Relaxed structures: In3NAsSb

In In3NAsSb, a fraction x of the As atoms was replaced by P. Every composition used one cell of 12 atoms with 2 of these sites, and the atoms and the lattice relaxed.

In3NAsSb (Cm), relaxed in MS1 (VASP):
{"group": "Cm", "cell": {"a": 7.138, "b": 4.129, "c": 10.559, "beta": 90.12}, "sites": [["As", "2a", 0.3354, 0, 0.6469], ["In", "2a", 0.1688, 0.5, 0.5479], ["In", "2a", 0.3353, 0, 0.8928], ["In", "2a", 0.4955, 0.5, 0.2977], ["N", "2a", 0.1639, 0.5, 0.3419], ["Sb", "2a", 0.0011, 0, 0.0228]]}

In6N2AsPSb2 (Cm), relaxed in MS1 (VASP):
{"group": "Cm", "cell": {"a": 22.169, "b": 4.099, "c": 7.081, "beta": 108.45}, "sites": [["As", "2a", 0.3241, 0, 0.9913], ["In", "2a", 0.1487, 0, 0.1503], ["In", "2a", 0.15, 0.5, 0.6529], ["In", "2a", 0.275, 0.5, 0.1146], ["In", "2a", 0.2752, 0, 0.6055], ["In", "2a", 0.4421, 0.5, 0.6028], ["In", "2a", 0.4474, 0, 0.1124], ["N", "2a", 0.1716, 0.5, 0.0075], ["N", "2a", 0.1717, 0, 0.5053], ["P", "2a", 0.322, 0.5, 0.4904], ["Sb", "2a", 0.0111, 0.5, 0.5142], ["Sb", "2a", 0.0112, 0, 0.0026]]}
